Relaxed structures: Ti3In

A uniaxial stress strained Ti3In along [001]. Positive strain is tensile. The atoms and the rest of the lattice relaxed, so that the only stress is the imposed one.

Ti3In (I4/mmm), -1% uniaxial strain along [001], relaxed in r2SCAN (our DFT code):
{"group": "I4/mmm", "cell": {"a": 4.064, "c": 8.683}, "sites": [["In", "2b", 0, 0, 0.5], ["Ti", "2a", 0, 0, 0], ["Ti", "4d", 0, 0.5, 0.25]]}

Ti3In (I4/mmm), -1% uniaxial strain along [001], relaxed in PBEsol (our DFT code):
{"group": "I4/mmm", "cell": {"a": 4.034, "c": 8.553}, "sites": [["In", "2b", 0, 0, 0.5], ["Ti", "2a", 0, 0, 0], ["Ti", "4d", 0, 0.5, 0.25]]}

Ti3In (I4/mmm), -1% uniaxial strain along [001], relaxed in LDA (GPAW):
{"group": "I4/mmm", "cell": {"a": 3.984, "c": 8.437}, "sites": [["In", "2b", 0, 0, 0.5], ["Ti", "2a", 0, 0, 0], ["Ti", "4d", 0, 0.5, 0.25]]}

Ti3In (I4/mmm), -1% uniaxial strain along [001], relaxed in HSE06 (our DFT code):
{"group": "I4/mmm", "cell": {"a": 4.042, "c": 8.716}, "sites": [["In", "2b", 0, 0, 0.5], ["Ti", "2a", 0, 0, 0], ["Ti", "4d", 0, 0.5, 0.25]]}

Ti3In (I4/mmm), +1% uniaxial strain along [001], relaxed in r2SCAN (our DFT code):
{"group": "I4/mmm", "cell": {"a": 4.039, "c": 8.858}, "sites": [["In", "2b", 0, 0, 0.5], ["Ti", "2a", 0, 0, 0], ["Ti", "4d", 0, 0.5, 0.25]]}

Ti3In (I4/mmm), +1% uniaxial strain along [001], relaxed in PBEsol (our DFT code):
{"group": "I4/mmm", "cell": {"a": 4.009, "c": 8.726}, "sites": [["In", "2b", 0, 0, 0.5], ["Ti", "2a", 0, 0, 0], ["Ti", "4d", 0, 0.5, 0.25]]}

Ti3In (I4/mmm), +1% uniaxial strain along [001], relaxed in LDA (GPAW):
{"group": "I4/mmm", "cell": {"a": 3.959, "c": 8.608}, "sites": [["In", "2b", 0, 0, 0.5], ["Ti", "2a", 0, 0, 0], ["Ti", "4d", 0, 0.5, 0.25]]}

Ti3In (I4/mmm), +1% uniaxial strain along [001], relaxed in HSE06 (our DFT code):
{"group": "I4/mmm", "cell": {"a": 4.022, "c": 8.893}, "sites": [["In", "2b", 0, 0, 0.5], ["Ti", "2a", 0, 0, 0], ["Ti", "4d", 0, 0.5, 0.25]]}

Ti3In (I4/mmm), +2% uniaxial strain along [001], relaxed in r2SCAN (our DFT code):
{"group": "I4/mmm", "cell": {"a": 4.029, "c": 8.946}, "sites": [["In", "2b", 0, 0, 0.5], ["Ti", "2a", 0, 0, 0], ["Ti", "4d", 0, 0.5, 0.25]]}

Ti3In (I4/mmm), +2% uniaxial strain along [001], relaxed in PBEsol (our DFT code):
{"group": "I4/mmm", "cell": {"a": 3.998, "c": 8.812}, "sites": [["In", "2b", 0, 0, 0.5], ["Ti", "2a", 0, 0, 0], ["Ti", "4d", 0, 0.5, 0.25]]}

Ti3In (I4/mmm), +2% uniaxial strain along [001], relaxed in LDA (GPAW):
{"group": "I4/mmm", "cell": {"a": 3.947, "c": 8.693}, "sites": [["In", "2b", 0, 0, 0.5], ["Ti", "2a", 0, 0, 0], ["Ti", "4d", 0, 0.5, 0.25]]}

Ti3In (I4/mmm), +2% uniaxial strain along [001], relaxed in HSE06 (our DFT code):
{"group": "I4/mmm", "cell": {"a": 4.013, "c": 8.981}, "sites": [["In", "2b", 0, 0, 0.5], ["Ti", "2a", 0, 0, 0], ["Ti", "4d", 0, 0.5, 0.25]]}

Ti3In (I4/mmm), +2% uniaxial strain along [001], other dimensions held, relaxed in r2SCAN (our DFT code):
{"group": "I4/mmm", "cell": {"a": 4.052, "c": 8.946}, "sites": [["In", "2b", 0, 0, 0.5], ["Ti", "2a", 0, 0, 0], ["Ti", "4d", 0, 0.5, 0.25]]}

Ti3In (I4/mmm), +2% uniaxial strain along [001], other dimensions held, relaxed in PBEsol (our DFT code):
{"group": "I4/mmm", "cell": {"a": 4.021, "c": 8.812}, "sites": [["In", "2b", 0, 0, 0.5], ["Ti", "2a", 0, 0, 0], ["Ti", "4d", 0, 0.5, 0.25]]}

Ti3In (I4/mmm), +2% uniaxial strain along [001], other dimensions held, relaxed in LDA (GPAW):
{"group": "I4/mmm", "cell": {"a": 3.971, "c": 8.693}, "sites": [["In", "2b", 0, 0, 0.5], ["Ti", "2a", 0, 0, 0], ["Ti", "4d", 0, 0.5, 0.25]]}

Ti3In (I4/mmm), +2% uniaxial strain along [001], other dimensions held, relaxed in HSE06 (our DFT code):
{"group": "I4/mmm", "cell": {"a": 4.031, "c": 8.981}, "sites": [["In", "2b", 0, 0, 0.5], ["Ti", "2a", 0, 0, 0], ["Ti", "4d", 0, 0.5, 0.25]]}
